Computed properties of Fe3Ag5CoNi (Pm)

Fe3Ag5CoNi was built from Fe3Pt5Ni2 (P2/m; itself made from FePt by substitution) by replacing 50% of the Ni by Co in an ordered pattern, then replacing Pt by Ag.

VASP relaxed the cell in PBEsol, with PBE PAW potentials (Fe, Co, Ni, Ag), a 450 eV cutoff, Gaussian smearing of 0.1 eV. That geometry also served for r2SCAN (VASP). A copy was also relaxed with the machine-learned potential PET-OMat-S.

Computing times, on virtual CPUs of a shared Intel Xeon server
Method | k-points | One run
PBEsol (VASP) | 5×8×5 | not given
r2SCAN (VASP) | 5×8×5 | not given
TM (VASP) | 5×8×5 | not given
PET-OMat-S | n/a | under 1 s on 1 CPU
PBEsol+DMFT (w2dynamics) | 10×6×6 | 20 min on 16 CPUs
One run is the wall time to compute the 10-atom cell from scratch, at fixed geometry with those k-points, plus any analysis of its bands, orbitals and charges, which differs between methods. DMFT's k-points and times are for primitive cells, which can have fewer atoms, and one run covers its bands and all the iterations of its loop.

A machine-learned potential finds that this structure, once disturbed, distorts and gains at least 8 meV per atom. The spins were started parallel, and another order may lie lower.

data_Fe3Ag5CoNi
_symmetry_space_group_name_H-M 'Pm'
_symmetry_Int_Tables_number 6
_cell_length_a 5.919
_cell_length_b 3.96
_cell_length_c 5.956
_cell_angle_alpha 90
_cell_angle_beta 90.05
_cell_angle_gamma 90
loop_
_atom_site_label
_atom_site_fract_x
_atom_site_fract_y
_atom_site_fract_z
Fe1 0.8019 0 0.9097
Fe2 0.1977 0 0.104
Fe3 0.9954 0 0.4927
Co1 0.6089 0 0.2907
Ni1 0.396 0 0.7032
Ag1 0.4981 0.5 0.9994
Ag2 0.3039 0.5 0.4009
Ag3 0.0996 0.5 0.7975
Ag4 0.9004 0.5 0.2011
Ag5 0.6981 0.5 0.6009

Property | PBEsol | PET-OMat-S | r2SCAN
Formation energy (eV/atom) | 0.394 | 0.379 | n/a
Spin moment per atom (μB) | 1.07 | n/a | 1.15
Volume per atom (Å³) | 13.96 | 14.78 | n/a
Bulk modulus (GPa) | n/a | 119 | n/a

It has no band gap in PBEsol. Dynamical mean-field theory (PBEsol+DMFT in w2dynamics; U = 7.3 eV and J = 0.88 eV on Co d; U = 6.6 eV and J = 0.82 eV on Fe d; U = 8.5 eV and J = 0.93 eV on Ni d) describes the paramagnet at 600 K. Such results depend on U and J. The paramagnet is a metal whose carriers scatter strongly off the large moments of Fe, so no mass enhancement is given. It has unscreened d moments of up to 2.7 μB.

At 0 K, PET-OMat-S finds it unstable, with imaginary vibration in a supercell of 80 atoms (down to 48i cm⁻¹). In PBEsol it is unstable against its elements.